ZnAgCl3 (P-31m)

This crystal was built from MgAgCl3 (P-31m) by replacing Mg by Zn.

Method
r2SCAN: meta-GGA DFT (our DFT code), gave the structure
G0W0@r2SCAN: many-body GW (VASP), at the r2SCAN geometry
PBEsol: plane-wave DFT (our DFT code), relaxed for itself
SevenNet-0: machine-learned potential, relaxed for itself

Computing times, on virtual CPUs of a shared Intel Xeon server
Method | k-points | One run
r2SCAN (our DFT code) | 5×5×5 | 2 min on 1 CPU
PBEsol (our DFT code) | 5×5×5 | 62 s on 1 CPU
r2SCAN+D4 (our DFT code) | 5×5×5 | 62 s on 1 CPU
HSE06 (VASP) | 3×3×3 | not given
G0W0@r2SCAN (VASP) | 3×3×2 | not given
evGW0@r2SCAN (VASP) | 2×2×2 | not given
SevenNet-0 | n/a | under 1 s on 1 CPU
One run is the wall time to compute the 10-atom cell from scratch, at fixed geometry with those k-points, plus any analysis of its bands, orbitals and charges, which differs between methods.

The G0W0@r2SCAN gap is rough, as its basis and k-mesh aren't fully converged.

Structure
The crystal is trigonal, P-31m (No. 162), with a = 6.518 Å, c = 6.116 Å. Its sites are Zn 2c (1/3, 2/3, 0); Cl 6k (0, 0.3808, 0.231); Ag 2e (0, 0, 0.249). Zn has 6 Cl at 2.48 Å.

Properties
Property | Method and value
Band gap (eV) | r2SCAN gives 3.03, G0W0@r2SCAN gives 4.47, PBEsol gives 2.41
Formation energy (eV/atom) | r2SCAN gives −1.028, PBEsol gives −0.847, SevenNet-0 gives −0.899
Volume per atom (Å³) | r2SCAN gives 22.50, PBEsol gives 21.80, SevenNet-0 gives 24.49
Mean static permittivity | PBEsol gives 9.0
Bulk modulus (GPa) | PBEsol gives 27
Harmonic-mean electron mass (m_e) | r2SCAN gives 0.348, PBEsol gives 0.311

In r2SCAN the gap is direct; the valence edge is mainly Cl p and Ag d; the conduction edge is mainly Ag s and Zn s. The self-consistent evGW0@r2SCAN in the program VASP gives a band gap of 4.77 eV. The hybrid HSE06 in our DFT code has no result, as it relaxes the parent to another structure. The hybrid HSE12s+SOC in our DFT code has no result, as its relaxation didn't settle in 14 steps.

Stability
At 0 K, r2SCAN finds a vibration that is very soft or unstable, though PBEsol finds no imaginary vibration at the zone centre.